Relaxed structures: CdZnSSe

A uniaxial stress strained CdZnSSe along [0001]. Positive strain is tensile. Indices refer to the conventional cell of the ordered crystal (P3m1). The atoms and the rest of the lattice relaxed, so that the only stress is the imposed one.

CdZnSSe (P3m1), relaxed in LDA (VASP):
{"group": "P3m1", "cell": {"a": 4.002, "c": 19.775}, "sites": [["Cd", "1b", "1/3", "2/3", 0.835], ["Cd", "1c", "2/3", "1/3", 0.3301], ["Cd", "1c", "2/3", "1/3", 0.663], ["S", "1b", "1/3", "2/3", 0.2841], ["S", "1b", "1/3", "2/3", 0.6172], ["S", "1c", "2/3", "1/3", 0.7888], ["Se", "1b", "1/3", "2/3", 0.9666], ["Se", "1c", "2/3", "1/3", 0.1284], ["Se", "1c", "2/3", "1/3", 0.4616], ["Zn", "1b", "1/3", "2/3", 0.168], ["Zn", "1b", "1/3", "2/3", 0.5012], ["Zn", "1c", "2/3", "1/3", 0.006]]}

CdZnSSe (P3m1), -1.2% uniaxial strain along [0001], relaxed in LDA (VASP):
{"group": "P3m1", "cell": {"a": 4.016, "c": 19.547}, "sites": [["Cd", "1b", "1/3", "2/3", 0.8343], ["Cd", "1c", "2/3", "1/3", 0.3296], ["Cd", "1c", "2/3", "1/3", 0.6624], ["S", "1b", "1/3", "2/3", 0.2847], ["S", "1b", "1/3", "2/3", 0.6178], ["S", "1c", "2/3", "1/3", 0.7893], ["Se", "1b", "1/3", "2/3", 0.9669], ["Se", "1c", "2/3", "1/3", 0.1289], ["Se", "1c", "2/3", "1/3", 0.4621], ["Zn", "1b", "1/3", "2/3", 0.1677], ["Zn", "1b", "1/3", "2/3", 0.5008], ["Zn", "1c", "2/3", "1/3", 0.0055]]}

CdZnSSe (P3m1), -2.4% uniaxial strain along [0001], relaxed in LDA (VASP):
{"group": "P3m1", "cell": {"a": 4.032, "c": 19.31}, "sites": [["Cd", "1b", "1/3", "2/3", 0.8335], ["Cd", "1c", "2/3", "1/3", 0.3289], ["Cd", "1c", "2/3", "1/3", 0.6618], ["S", "1b", "1/3", "2/3", 0.2854], ["S", "1b", "1/3", "2/3", 0.6185], ["S", "1c", "2/3", "1/3", 0.7899], ["Se", "1b", "1/3", "2/3", 0.9674], ["Se", "1c", "2/3", "1/3", 0.1294], ["Se", "1c", "2/3", "1/3", 0.4628], ["Zn", "1b", "1/3", "2/3", 0.1672], ["Zn", "1b", "1/3", "2/3", 0.5003], ["Zn", "1c", "2/3", "1/3", 0.0048]]}

CdZnSSe (P3m1), -3.6% uniaxial strain along [0001], relaxed in LDA (VASP):
{"group": "P3m1", "cell": {"a": 4.048, "c": 19.072}, "sites": [["Cd", "1b", "1/3", "2/3", 0.8327], ["Cd", "1c", "2/3", "1/3", 0.3283], ["Cd", "1c", "2/3", "1/3", 0.6611], ["S", "1b", "1/3", "2/3", 0.2862], ["S", "1b", "1/3", "2/3", 0.6193], ["S", "1c", "2/3", "1/3", 0.7905], ["Se", "1b", "1/3", "2/3", 0.9679], ["Se", "1c", "2/3", "1/3", 0.13], ["Se", "1c", "2/3", "1/3", 0.4634], ["Zn", "1b", "1/3", "2/3", 0.1667], ["Zn", "1b", "1/3", "2/3", 0.4998], ["Zn", "1c", "2/3", "1/3", 0.0041]]}

CdZnSSe (P3m1), -3.6% uniaxial strain along [0001], other dimensions held, relaxed in LDA (VASP):
{"group": "P3m1", "cell": {"a": 4.001, "c": 19.072}, "sites": [["Cd", "1b", "1/3", "2/3", 0.8335], ["Cd", "1c", "2/3", "1/3", 0.3289], ["Cd", "1c", "2/3", "1/3", 0.6616], ["S", "1b", "1/3", "2/3", 0.2855], ["S", "1b", "1/3", "2/3", 0.6186], ["S", "1c", "2/3", "1/3", 0.7902], ["Se", "1b", "1/3", "2/3", 0.9678], ["Se", "1c", "2/3", "1/3", 0.1296], ["Se", "1c", "2/3", "1/3", 0.463], ["Zn", "1b", "1/3", "2/3", 0.1668], ["Zn", "1b", "1/3", "2/3", 0.4999], ["Zn", "1c", "2/3", "1/3", 0.0045]]}
